Tetragonal NiAgRh2 from first principles

This crystal was modelled from NiAgCu2 (I4/mmm; itself made from Cu by substitution) by replacing Cu by Rh.

PBEsol: plane-wave DFT, gave the structure
PET-OMat-S: machine-learned potential, relaxed for itself

Computing times, on virtual CPUs of a shared Intel Xeon (Granite Rapids) server
Method | k-points | One run
PBEsol | 14×14×14 | 2.2 min on 2 CPUs
PET-OMat-S | n/a | under 1 s on 1 CPU
One run is the wall time to compute the 4-atom cell from scratch, at fixed geometry with those k-points, plus any analysis of its bands, orbitals and charges, which differs between methods.

The plasma energy is the unscreened one, from the bands' slopes on the Fermi surface, which was sampled on a fine grid of its own, and not on the k-mesh. It is not the plasmon's energy, which is shifted by transitions between bands. Among metals that have been measured, Drude fits to optical data mostly come within 10% of such values for simple and noble metals. They are up to about 40% lower for transition metals and their compounds, and lower still for strongly correlated ones. The mean over directions is a root mean square. The spins were started parallel, and another order may lie lower.

The crystal is tetragonal (I4/mmm). Its primitive cell in extended XYZ format, in Å:
4
Lattice="-1.8727 1.8727 3.87 1.8727 -1.8727 3.87 1.8727 1.8727 -3.87" pbc="T T T"
Ni 0 0 3.87
Rh 1.873 0 1.935
Rh 0 1.873 1.935
Ag 0 0 0

Method | Formation energy (eV/atom) | Spin moment per atom (μB) | Volume per atom (Å³) | Drude plasma energy (mean over directions), in eV
PBEsol | 0.292 | 0.34 | 13.57 | 5.93
PET-OMat-S | 0.271 | n/a | 14.21 | n/a

It has no band gap in PBEsol, and the states at the Fermi level are mainly Rh d and Ni d.

At 0 K, PBEsol finds no imaginary vibration at the zone centre. In PBEsol it is unstable against its elements.